GaAl3As2BiSb (Cm)

GaAl3As2BiSb was built from GaAl3As2Sb2 (Cm; itself made from AlAs by substitution) by replacing 50% of the Sb by Bi in an ordered pattern.

How was it computed?
We optimised the atoms and lattice with plane-wave r2SCAN in our DFT code, keeping the symmetry. For comparison we relaxed it with the hybrid HSE06 (VASP) and PBEsol (our DFT code).

Computing times, on virtual CPUs of a shared AMD EPYC server
Method | k-points | One run
r2SCAN (our DFT code) | 7×7×4 | 2 min on 1 CPU
r2SCAN (VASP) | 7×7×4 | not given
PBEsol (our DFT code) | 7×7×4 | 72 s on 1 CPU
LAK (VASP) | 7×7×4 | not given
HSE06 (VASP) | 4×4×2 | not given
r2SCAN50 (VASP) | 4×4×2 | not given
One run is the wall time to compute the 8-atom cell from scratch, at fixed geometry with those k-points, plus any analysis of its bands, orbitals and charges, which differs between methods. Semilocal runs correct the energies, forces and stresses of HSE06 (VASP) and r2SCAN50 (VASP) for a coarse k-mesh, and a single run's time leaves them out.

Spin-orbit coupling is left out of the properties listed below, though the crystal holds Bi and Sb. The HSE06 k-mesh is coarse, which can put its gap about 0.1 eV off.

Where are the atoms?
Monoclinic, Cm (No. 8), with a = 14.032 Å, b = 4.214 Å, c = 7.296 Å, β = 100.0°
Al 2a (0.0119, 0, 0.005), 2a (0.5065, 0, 0.501), 2a (0.2384, 0, 0.742)
Ga 2a (0.7423, 0, 0.252)
As 2a (0.0602, 0, 0.685), 2a (0.5636, 0, 0.190)
Bi 2a (0.8143, 0, 0.938)
Sb 2a (0.3128, 0, 0.438)

What is known of its stability?
At 0 K, r2SCAN finds no imaginary vibration at the zone centre.

What does the calculation predict?
Property | r2SCAN | HSE06 | PBEsol
Band gap (eV) | 0.45 | 0.69 | 0.00
Formation energy (eV/atom) | −0.309 | −0.324 | −0.163
Volume per atom (Å³) | 26.56 | 26.49 | 26.41
Bulk modulus (GPa) | n/a | n/a | 57
Harmonic-mean electron mass (m_e) | 0.093 | n/a | n/a
Harmonic-mean hole mass (m_e) | 0.14 | n/a | n/a

In r2SCAN the gap is direct; the valence edge is mainly Bi p and Sb p; the conduction edge is mainly Al s and As s. r2SCAN50 typically makes a semiconductor's gap 2.2 eV too wide. The hybrid r2SCAN50 in the program VASP disagrees on the band gap, giving 2.91 eV. VdW-DF2 in the program VASP disagrees on the volume per atom, giving 29.47 Å³.